Computed properties of Cs4BiNbBr3Cl9 (Cm)

Cs4BiNbBr3Cl9 was built from Cs4BiNbI12 (R-3m; itself made from Cs2SnI6 by substitution) by replacing I by Br, then replacing 75% of the Br by Cl in an ordered pattern.

Structure relaxed by PBE in our DFT code. Also run on that structure: the hybrid HSE06@PBE (GPAW).

Computing times, on virtual CPUs of a shared Intel Xeon (Granite Rapids) server
Method | k-points | One run
PBE (our DFT code) | 3×3×3 | 5.2 min on 1 CPU
HSE06@PBE (GPAW) | 2×2×2 | not given
One run is the wall time to compute the 18-atom cell from scratch, at fixed geometry with those k-points, plus any analysis of its bands, orbitals and charges, which differs between methods.

Spin-orbit coupling is left out of the properties listed below, though the crystal holds Bi. The formation energy's elemental references include the Br2 molecule. In PBE, the valence edge lies off the points of symmetry and was only roughly located, which at times puts the hole mass 10% or more off.

data_Cs4BiNbBr3Cl9
_symmetry_space_group_name_H-M 'Cm'
_symmetry_Int_Tables_number 8
_cell_length_a 13.582
_cell_length_b 7.841
_cell_length_c 13.832
_cell_angle_alpha 90
_cell_angle_beta 108.95
_cell_angle_gamma 90
loop_
_atom_site_label
_atom_site_fract_x
_atom_site_fract_y
_atom_site_fract_z
Nb1 0.997 0 0.9977
Cl1 0.4007 0.2858 0.8848
Cl2 0.3825 0 0.627
Br1 0.1318 0 0.9044
Cl3 0.1247 0.2562 0.6261
Cl4 0.3788 0.2431 0.3794
Br2 0.8625 0 0.0908
Br3 0.6264 0 0.3673
Cl5 0.0937 0.2143 0.11
Cs1 0.614 0 0.8312
Cs2 0.8699 0 0.5916
Cs3 0.1424 0 0.419
Cs4 0.3755 0 0.169
Bi1 0.5022 0 0.5017

At 0 K, the machine-learned potential MACE-MPA-0 finds a vibration that is very soft or unstable. Its PBE energy of mixing from Cs4BiNbBr12 and Cs4BiNbCl12 in the R-3m structure is +4 meV/atom.

Method | Band gap (eV) | Formation energy (eV/atom) | Volume per atom (Å³) | Harmonic-mean hole mass (m_e)
PBE | 0.56 | −1.578 | 38.70 | 3.10
HSE06@PBE | 1.79 | n/a | n/a | n/a

In PBE the gap is indirect; the valence edge is mainly Cl p and Br p; the conduction edge is mainly Nb d.